Relaxed structures: Mg4SnSiO8

One point defect at a time was put into Mg4SnSiO8: Mg vacancy; Si-on-Mg antisite; Sn-on-Mg antisite. The perfect cell has 28 atoms. Its lattice was held, and the atoms relaxed.

A neutral Mg vacancy in Mg4SnSiO8 (F-43m), 28-atom cell, spin-polarized, relaxed in r2SCAN (VASP):
27
Lattice="4.1691 -4.1691 0 4.1691 4.1691 0 0 0 8.3382" pbc="T T T"
Si 4.259 0.09 0.068
O 3.245 -0.924 0.935
Mg 3.197 -3.105 1.031
Mg 1.064 -0.972 1.031
O 0.982 0.982 0.961
O 3.229 3.229 0.988
O 5.21 1.041 1.065
Sn 2.095 2.095 2.081
Mg 3.127 -1.042 3.147
Mg 5.184 1.015 3.12
O 5.115 -0.985 3.204
O 3.184 0.946 3.204
O 7.333 0.97 3.182
O 5.14 3.164 3.182
Si 4.149 4.149 4.143
O 0.955 0.955 5.047
O 5.074 0.905 5.09
O 3.175 3.175 5.128
Mg 5.184 -1.123 5.234
O 3.195 -0.974 5.167
Mg 3.047 1.015 5.234
Sn 6.201 2.032 6.145
Mg 3.087 3.087 7.332
O 5.256 -0.773 7.39
O 7.211 0.899 7.38
O 3.396 1.087 7.39
O 5.069 3.042 7.38

A neutral Mg vacancy in Mg4SnSiO8 (F-43m), 28-atom cell, spin-polarized, relaxed in PBE (VASP):
27
Lattice="4.2165 -4.2165 0 4.2165 4.2165 0 0 0 8.433" pbc="T T T"
Si 4.286 0.07 0.062
Mg 3.228 -3.125 1.001
Mg 1.092 -0.988 1.001
O 3.274 -0.942 0.975
O 1.001 1.001 1.036
O 3.274 3.274 0.989
O 5.251 1.034 1.068
Sn 2.151 2.151 2.129
Mg 3.16 -1.056 3.176
Mg 5.247 1.031 3.164
O 7.415 0.969 3.198
O 5.185 3.198 3.198
O 5.176 -0.994 3.257
O 3.222 0.959 3.257
Si 4.188 4.188 4.168
O 0.968 0.968 5.064
O 3.213 -1.003 5.203
O 5.137 0.921 5.167
O 3.213 3.213 5.171
Mg 5.216 -1.133 5.324
Mg 3.084 1 5.324
Sn 6.276 2.06 6.263
O 7.356 0.938 7.447
Mg 3.147 3.147 7.402
O 5.155 3.14 7.447
O 5.277 -0.827 7.481
O 3.39 1.061 7.481

A neutral Si-on-Mg antisite in Mg4SnSiO8 (F-43m), 28-atom cell, spin-polarized, relaxed in r2SCAN (VASP):
28
Lattice="4.1691 -4.1691 0 4.1691 4.1691 0 0 0 8.3382" pbc="T T T"
Si 4.214 0.045 0.066
O 1.027 1.027 0.842
O 3.233 3.233 0.947
O 3.209 -0.96 0.987
O 5.195 1.026 1.033
Mg 3.123 -3.121 1.064
Mg 1.048 -1.046 1.064
Sn 2.13 2.13 2.101
O 7.321 0.931 3.122
Mg 5.172 1.003 3.139
O 5.1 3.152 3.122
Mg 3.102 -1.067 3.165
O 5.095 -0.997 3.181
O 3.172 0.926 3.181
Si 4.129 4.129 4.106
O 0.946 0.946 4.969
O 3.157 -1.012 5.143
O 5.058 0.889 5.083
O 3.178 3.178 5.129
Mg 5.147 -1.112 5.224
Mg 3.057 0.978 5.224
Sn 6.183 2.014 6.273
Mg 3.114 3.114 7.288
O 3.453 -3.174 7.399
O 5.206 -0.865 7.439
O 0.995 -0.716 7.399
Si 0.989 0.989 7.436
O 3.304 1.037 7.439

A neutral Sn-on-Mg antisite in Mg4SnSiO8 (F-43m), 28-atom cell, relaxed in r2SCAN (VASP):
28
Lattice="4.1691 -4.1691 0 4.1691 4.1691 0 0 0 8.3382" pbc="T T T"
Si 4.244 0.075 0.183
O 3.213 -0.956 1.026
O 0.952 0.952 0.974
O 3.194 3.194 1.009
O 5.215 1.045 1.129
Mg 7.266 1.022 1.079
Mg 5.191 3.097 1.079
Sn 2.075 2.075 2.141
O 7.264 0.94 3.11
Mg 5.188 1.019 3.14
O 5.109 3.095 3.11
Mg 3.099 -1.07 3.151
O 5.088 -0.957 3.181
O 3.212 0.919 3.181
Si 4.119 4.119 3.999
O 0.979 0.979 4.681
O 5.09 0.921 5.126
O 3.204 3.204 5.079
Mg 5.202 -1.084 5.164
O 3.173 -0.996 5.186
Mg 3.085 1.032 5.164
Sn 6.192 2.023 6.247
Sn 1.13 1.13 7.198
Mg 3.113 3.113 7.34
O 7.35 0.965 7.41
O 5.134 3.181 7.41
O 5.236 -0.75 7.535
O 3.419 1.067 7.535
